Computed properties of Cd2MgZnSTe3 (Cm)

This crystal was built from Cd2Zn2STe3 (P3m1; itself made from ZnTe by substitution) by replacing 50% of the Zn by Mg in an ordered pattern.

Structure relaxed by r2SCAN in the program VASP. Also run on that structure: the hybrid HSE06 (VASP). Relaxed separately: PBEsol (VASP).

Computing times, on virtual CPUs of a shared Intel Xeon server
Method | k-points | One run
r2SCAN (VASP) | 6×6×6 | 8.3 min on 16 CPUs
PBEsol (VASP) | 6×6×6 | 2.4 min on 16 CPUs
HSE06 (VASP) | 3×3×3 | 12 min on 16 CPUs
One run is the wall time to compute the 16-atom cell from scratch, at fixed geometry with those k-points, plus any analysis of its bands, orbitals and charges, which differs between methods.

Spin-orbit coupling is left out of the properties listed below, though the crystal holds Te. The formation energy's elemental references include the S8 molecule.

The crystal is monoclinic (Cm). Its primitive cell in extended XYZ format, in Å:
16
Lattice="-4.4054 0 0 0 7.6367 -0.0043 -2.2027 -3.8103 -14.5241" pbc="T T T"
S -2.203 3.907 -0.693
S -4.405 -0.076 -0.765
Mg -2.203 1.24 -0.239
Mg -4.405 -0.003 -11.054
Zn -4.405 5.16 -0.143
Zn -2.203 3.81 -11.084
Cd -4.405 5.07 -7.286
Cd -2.203 1.307 -7.157
Cd -2.203 3.88 -3.221
Cd -4.405 -0.057 -3.321
Te -4.405 -2.622 -11.953
Te -2.203 1.343 -12.027
Te -2.203 3.799 -8.42
Te -4.405 0.024 -8.275
Te -4.405 5.054 -4.462
Te -2.203 1.309 -4.341

At 0 K, the machine-learned potential PET-OMat-S finds a vibration that is very soft or unstable.

Band gap (eV): r2SCAN gives 1.01, HSE06 gives 1.40, PBEsol gives 0.52
Formation energy (eV/atom): r2SCAN gives −0.708, PBEsol gives −0.525
Volume per atom (Å³): r2SCAN gives 30.54, PBEsol gives 29.86
Harmonic-mean electron mass (m_e): r2SCAN gives 0.177, PBEsol gives 0.121

In r2SCAN the gap is direct in this ordered cell; the valence edge is mainly Te p.